Magnetic moments of NaMnTi2F11 (C2/m)

The starting structure is that of NaCoZr2F11 (C2/m), with Co replaced by Mn, and Zr replaced by Ti.

VASP relaxed the atoms and the lattice in PBE+U, with PBE PAW potentials (F, Na_pv, Ti_pv, Mn_pv), a 520 eV cutoff, Gaussian smearing of 0.05 eV, U = 3.9 eV on Mn d and 5×5×4 k-points along the computed cell's own vectors. r2SCAN was run once at that geometry, with no U, from the same starting spins. The spins are collinear and spin–orbit coupling is left out, so no moment has an orbital part. An atom's moment is the part within a sphere round it, so the atoms' moments needn't add up to the cell's. In a test, such moments on V to Ni lay typically 0.2 to 0.4 μB from measured ordered moments.

Computing times, on virtual CPUs of a shared server
Method | k-points | Work | Runs | Total CPU time
PBE+U (VASP) | 5×5×4 | 1 cell of 15 atoms, relaxed | 2 | 34 min
r2SCAN (VASP) | 5×5×4 | 1 cell of 15 atoms, fixed geometry | 1 | 52 min
A total includes any relaxation, mostly from another method's geometry, and further runs for band edges, spin states, other properties or references, whose cells and meshes can differ.

The PBE+U formation energy is against the pure elements, each relaxed by the same method but with no U on Mn. It includes the fitted corrections of Wang et al. (2021) that the Materials Project uses: −0.462 eV for each F and −1.668 eV for each Mn. In a test on known compounds, such values lay typically 0.05 eV per atom from measured enthalpies, and over 0.18 in one case of ten. It doesn't show whether the crystal is stable against other compounds.

Property | Method and value
Net spin moment of the 15-atom cell | PBE+U gives 5.00 μB, r2SCAN gives 5.00 μB
Formation energy | PBE+U gives −3.496 eV/atom
Volume | PBE+U gives 13.69 Å³ per atom

In PBE+U the state given has parallel spins, and a gap at the computed k-points. Its spins started with sizes of 0.6 μB on Ti and 5 μB on Mn. The crystal was relaxed from a start with parallel spins. No other order was tried, so the true one is left open. The relaxation kept the symmetry of the atoms and their starting spins. Any distortions of under 0.02 Å were then averaged out.

The crystal is monoclinic, C2/m (No. 12), with a = 9.020 Å, b = 6.713 Å, c = 7.519 Å, β = 115.6°. These and the sites are of the conventional cell, and the computed one has 15 atoms.

Element | Site | Position | Spin moment in PBE+U (μB) | Spin moment in r2SCAN (μB)
F | 8j | 0.0117, 0.2177, 0.3014 | 0.01 | 0.02
F | 4i | 0.2794, 0, 0.1157 | 0.00 | 0.00
F | 4g | 0, 0.3357, 0 | 0.00 | 0.00
F | 4i | 0.2646, 0, 0.6548 | 0.01 | 0.02
F | 2d | 0, 1/2, 1/2 | 0.00 | 0.00
Na | 2a | 0, 0, 0 | 0.00 | 0.00
Ti | 4i | 0.5031, 0, 0.2327 | 0.03 | 0.05
Mn | 2c | 0, 0, 1/2 | 4.67 | 4.61